Computed properties of Ba3In2O3Se3 (Imm2)

This crystal was built from Ba3In2O3S3 (Imm2; itself made from Ba3In2O6 by substitution) by replacing S by Se.

Method
Our DFT code relaxed the cell in r2SCAN, with our DFT code's soft PAW datasets, plane waves to 500 eV, Gaussian smearing of 0.02 eV. That geometry also served for the hybrid PBEsol0 (our DFT code). A copy was also relaxed with PBEsol (our DFT code).

Computing times, on virtual CPUs of a shared Intel Xeon (Granite Rapids) server
Method | k-points | One run
r2SCAN (our DFT code) | 6×6×6 | 2 min on 2 CPUs
r2SCAN (VASP) | 6×6×6 | not given
PBEsol (our DFT code) | 6×6×6 | 89 s on 1 CPU
LAK (VASP) | 6×6×6 | not given
PBEsol0 (our DFT code) | 3×3×3 | 4.6 min on 2 CPUs
One run is the wall time to compute the 11-atom cell from scratch, at fixed geometry with those k-points, plus any analysis of its bands, orbitals and charges, which differs between methods.

A machine-learned potential finds that this structure, once disturbed, distorts and gains at least 113 meV per atom.

Properties
Band gap (eV): r2SCAN gives 0.79, PBEsol0 gives 1.81, PBEsol gives 0.48
Formation energy (eV/atom): r2SCAN gives −1.820, PBEsol gives −1.620
Volume per atom (Å³): r2SCAN gives 25.48, PBEsol gives 24.79
Harmonic-mean electron mass (m_e): r2SCAN gives 0.413, PBEsol gives 0.325
Harmonic-mean hole mass (m_e): r2SCAN gives 0.65, PBEsol gives 0.58

In r2SCAN the gap is direct; the valence edge is mainly Se p; the conduction edge is mainly In s and Se p.

Stability
At 0 K, the machine-learned potential MACE-MPA-0 finds it unstable, with imaginary vibration at the zone centre (down to 119i cm⁻¹).

Structure
The crystal is orthorhombic (Imm2). Its primitive cell in extended XYZ format, in Å:
11
Lattice="0 -5.0637 0 -4.2514 0 0 2.1257 -2.5318 -13.019" pbc="T T T"
O -2.126 -2.532 -7.872
O -2.126 -5.064 -1.527
O 0 -2.532 -9.9
Se 0 -5.064 -5.22
Se 0 -2.532 -2.805
Se -2.126 -5.064 -11.012
In 0 -5.064 -2.441
In -2.126 -2.532 -9.939
Ba 0 -5.064 -8.507
Ba -2.126 -2.532 -5.449
Ba -2.126 -2.532 -0.424